BiSmCuO4 (I4mm)

BiSmCuO4 was modelled from LaSmCuO4 (I4mm; itself made from Sm2CuO4 by substitution) by replacing La by Bi.

Method
PBE: plane-wave DFT (VASP), gave the structure
MACE-MPA-0: machine-learned potential, relaxed for itself

Computing times, on virtual CPUs of a shared server
Method | k-points | One run
PBE (VASP) | 9×9×9 | 6.3 min on 16 CPUs
revTPSS (VASP) | 9×9×9 | 35 min on 8 CPUs
MACE-MPA-0 | n/a | under 1 s on 1 CPU
One run is the wall time to compute the 7-atom cell from scratch, at fixed geometry with those k-points, plus any analysis of its bands, orbitals and charges, which differs between methods.

The density of states is a broadened average over interpolated bands, and can be 20% or more from the value at the Fermi level itself. PBE often misses the gap of magnetic compounds like this one. PBE: Without U the 4f levels lie too near the Fermi level. The spins were started parallel, and another order may lie lower.

Structure
Tetragonal, I4mm (No. 107), with a = 3.934 Å, c = 12.653 Å
O 4b (0, 1/2, 0.2540), 4b (0, 1/2, 0.4841)
Cu 2a (0, 0, 0.9948)
Bi 2a (0, 0, 0.6637)
Sm 2a (0, 0, 0.3652)

Stability
At 0 K, MACE-MPA-0 finds no imaginary vibration in a supercell of 56 atoms.

Properties
Formation energy (eV/atom): PBE gives −1.715, MACE-MPA-0 gives −1.975
Spin moment per atom (μB): PBE gives 0.69
Volume per atom (Å³): PBE gives 13.99, MACE-MPA-0 gives 13.98
Bulk modulus (GPa): MACE-MPA-0 gives 99
Density of states at E_F (states/eV per atom): PBE gives 0.73

It has no band gap in PBE, and the states at the Fermi level are mainly Sm f.